Cu2TaNb3Sb6 (Fmm2)

This crystal was derived from CuNb2Sb3 (P-4m2) by replacing 25% of the Nb by Ta in an ordered pattern.

Method
Structure relaxed by r2SCAN in the program VASP. Relaxed separately: PBEsol (GPAW), the machine-learned potential PET-OMAD-S and mBEEF (VASP).

Computing times, on virtual CPUs of a shared Intel Xeon server
Method | k-points | One run
r2SCAN (VASP) | 6×6×6 | not given
PBEsol (GPAW) | 6×6×6 | 4.2 min on 8 CPUs
mBEEF (VASP) | 6×6×6 | not given
PET-OMAD-S | n/a | under 1 s on 1 CPU
PBEsol+DMFT (w2dynamics) | 6×6×6 | not given
One run is the wall time to compute the 12-atom cell from scratch, at fixed geometry with those k-points, plus any analysis of its bands, orbitals and charges, which differs between methods. DMFT's k-points and times are for primitive cells, which can have fewer atoms, and one run covers its bands and all the iterations of its loop.

mBEEF is a meta-GGA that was fitted to molecules, solids and adsorption together. The density of states is a broadened average over interpolated bands, and can be 20% or more from the value at the Fermi level itself.

Structure
data_Cu2TaNb3Sb6
_symmetry_space_group_name_H-M 'Fmm2'
_symmetry_Int_Tables_number 42
_cell_length_a 7.516
_cell_length_b 7.538
_cell_length_c 16.772
_cell_angle_alpha 90
_cell_angle_beta 90
_cell_angle_gamma 90
loop_
_atom_site_label
_atom_site_fract_x
_atom_site_fract_y
_atom_site_fract_z
Cu1 0.2505 0 0.2504
Ta1 0 0 0.8792
Nb1 0 0 0.3797
Nb2 0.25 0.25 0.1203
Sb1 0 0.2495 0.2499
Sb2 0 0 0.0584
Sb3 0 0 0.5587
Sb4 0.25 0.25 0.4414

Properties
Property | r2SCAN | PBEsol | PET-OMAD-S | mBEEF
Formation energy (eV/atom) | −0.181 | −0.212 | −0.216 | −0.219
Volume per atom (Å³) | 19.80 | 19.23 | 19.27 | 19.12
Bulk modulus (GPa) | n/a | n/a | 128 | n/a
Density of states within 0.4 eV of E_F (states/eV per atom) | 0.54 | 0.56 | n/a | 0.54

It has no band gap in r2SCAN. Dynamical mean-field theory (PBEsol+DMFT in w2dynamics; U = 3 eV and J = 0.48 eV on Nb d; a static U of 2 eV on Sb p) describes the paramagnet at 600 K. Such results depend on U and J, and some true Mott insulators stay metals. The paramagnet is a Fermi liquid. It has a mass enhancement of 1.1 and no large unscreened d moment.

Stability
At 0 K, PET-OMAD-S finds no imaginary vibration in a supercell of 48 atoms.